Computed properties of MgYGaSnN4 (Pm)

MgYGaSnN4 was derived from MgGa2SnN4 (Pm; itself made from InGaN2 by substitution) by replacing 50% of the Ga by In in an ordered pattern, then replacing In by Y.

How was it computed?
Structure relaxed by PBEsol in our DFT code. Also run on that structure: G0W0@PBE (VASP). Relaxed separately: the machine-learned potential PET-OMat-S.

Computing times, on virtual CPUs of a shared Intel Xeon (Granite Rapids) server
Method | k-points | One run
PBEsol (our DFT code) | 5×7×4 | 56 s on 1 CPU
r2SCAN (our DFT code) | 5×7×4 | 80 s on 1 CPU
PBE0 (VASP) | 3×4×2 | not given
G0W0@PBE (VASP) | 2×3×2 | not given
PET-OMat-S | n/a | under 1 s on 1 CPU
One run is the wall time to compute the 8-atom cell from scratch, at fixed geometry with those k-points, plus any analysis of its bands, orbitals and charges, which differs between methods.

The G0W0@PBE k-mesh misses a band edge, which was reached by a step of 0.11 eV along the PBEsol bands.

Where are the atoms?
{"space_group": "Pm (No. 6)", "abc_angstrom": [5.416, 3.435, 6.088], "angles": [90, 90.04, 90], "sites": [["N", "1b", 0.9126, 0.5, 0.166], ["N", "1a", 0.3792, 0, 0.9727], ["N", "1a", 0.8594, 0, 0.6662], ["N", "1b", 0.3858, 0.5, 0.5289], ["Mg", "1b", 0.9973, 0.5, 0.5146], ["Y", "1b", 0.4873, 0.5, 0.1776], ["Ga", "1a", 0.4981, 0, 0.6646], ["Sn", "1a", 0.997, 0, 0.9761]]}

What is known of its stability?
At 0 K, PBEsol finds no imaginary vibration at the zone centre.

What does the calculation predict?
Method | Band gap (eV) | Formation energy (eV/atom) | Volume per atom (Å³) | Bulk modulus (GPa)
PBEsol | 0.80 | −0.668 | 14.16 | 129
G0W0@PBE | 1.55 | n/a | n/a | n/a
PET-OMat-S | n/a | −0.639 | 14.63 | 118

In PBEsol the gap is indirect; the valence edge is mainly N p. The hybrid PBE0 in the program VASP disagrees on the band gap, giving 2.73 eV. Local-orbital LDA in the program CP2K disagrees on the formation energy, giving −0.881 eV/atom.